Relaxed structures: GeSi7

Shear strain was applied to GeSi7 between [010] and [100]. The strain is the decrease of the right angle between them, in hundredths of a radian. Indices refer to the conventional cell of the ordered crystal (Pm). On the hexagonal axes of the simpler crystal in which Si and Ge aren't told apart, [010] is of the type <11-20> and [100] is of the type <0001>. Only the atoms relaxed in the strained cells.

GeSi7 (Pm), relaxed in LDA (GPAW):
{"group": "Pm", "cell": {"a": 6.321, "b": 3.826, "c": 6.619, "beta": 90.0}, "sites": [["Ge", "1a", 0.0638, 0, 0.8335], ["Si", "1a", 0.4427, 0, 0.8335], ["Si", "1a", 0.5625, 0, 0.1679], ["Si", "1a", 0.9351, 0, 0.1711], ["Si", "1b", 0.0627, 0.5, 0.3331], ["Si", "1b", 0.4356, 0.5, 0.333], ["Si", "1b", 0.563, 0.5, 0.6655], ["Si", "1b", 0.9347, 0.5, 0.6624]]}

GeSi7 (Pm), +1.5% shear strain between [010] and [100], relaxed in PBEsol (VASP):
8
Lattice="0.0477 6.3515 0.0004 3.8462 0.0288 0 0 -0.0009 -6.6572" pbc="T T T"
Ge 3.845 0.433 -5.549
Si 0.025 2.81 -5.549
Si 1.947 3.59 -4.43
Si 1.971 5.952 -4.411
Si 1.922 0.412 -2.218
Si 1.948 2.781 -2.217
Si 3.87 3.601 -1.117
Si 0.048 5.94 -1.137

GeSi7 (Pm), +1.5% shear strain between [010] and [100], relaxed in LDA (GPAW):
8
Lattice="0.0474 6.3247 0.0052 3.8238 0.0287 0 0 -0.006 -6.6178" pbc="T T T"
Ge 3.822 0.428 -5.517
Si 0.025 2.794 -5.513
Si 1.935 3.572 -4.401
Si 1.959 5.921 -4.378
Si 1.911 0.409 -2.204
Si 1.937 2.767 -2.201
Si 3.847 3.586 -1.109
Si 0.048 5.913 -1.127

GeSi7 (Pm), +3% shear strain between [010] and [100], relaxed in PBEsol (VASP):
8
Lattice="0.0954 6.3515 0.0004 3.8462 0.0576 0 0 -0.0009 -6.6572" pbc="T T T"
Ge 3.843 0.462 -5.549
Si 0.05 2.81 -5.549
Si 1.97 3.604 -4.43
Si 2.019 5.966 -4.411
Si 1.921 0.426 -2.218
Si 1.973 2.795 -2.217
Si 3.893 3.63 -1.117
Si 0.097 5.94 -1.137

GeSi7 (Pm), +3% shear strain between [010] and [100], relaxed in LDA (GPAW):
8
Lattice="0.0948 6.3247 0.0052 3.8238 0.0574 0 0 -0.006 -6.6178" pbc="T T T"
Ge 3.819 0.456 -5.517
Si 0.05 2.794 -5.513
Si 1.959 3.586 -4.401
Si 2.007 5.936 -4.378
Si 1.91 0.424 -2.205
Si 1.962 2.781 -2.201
Si 3.871 3.615 -1.108
Si 0.097 5.912 -1.127

GeSi7 (Pm), +4.5% shear strain between [010] and [100], relaxed in PBEsol (VASP):
8
Lattice="0.143 6.3515 0.0004 3.8462 0.0865 0 0 -0.0009 -6.6572" pbc="T T T"
Ge 3.84 0.491 -5.55
Si 0.075 2.81 -5.549
Si 1.994 3.619 -4.429
Si 2.067 5.98 -4.411
Si 1.921 0.441 -2.218
Si 1.998 2.809 -2.217
Si 3.917 3.659 -1.117
Si 0.146 5.939 -1.137

GeSi7 (Pm), +4.5% shear strain between [010] and [100], relaxed in LDA (GPAW):
8
Lattice="0.1422 6.3247 0.0052 3.8238 0.0861 0.0001 0 -0.006 -6.6178" pbc="T T T"
Ge 3.817 0.485 -5.517
Si 0.075 2.794 -5.513
Si 1.982 3.601 -4.4
Si 2.054 5.95 -4.378
Si 1.91 0.438 -2.205
Si 1.987 2.795 -2.201
Si 3.894 3.644 -1.108
Si 0.145 5.912 -1.127

GeSi7 (Pm), +4.5% shear strain between [010] and [100], relaxed in r2SCAN (VASP):
8
Lattice="0.1431 6.362 0.0023 3.8472 0.0866 0 0 -0.003 -6.6634" pbc="T T T"
Ge 3.841 0.49 -5.555
Si 0.074 2.812 -5.553
Si 1.995 3.624 -4.432
Si 2.066 5.988 -4.413
Si 1.922 0.441 -2.221
Si 1.999 2.813 -2.219
Si 3.919 3.665 -1.116
Si 0.145 5.948 -1.136
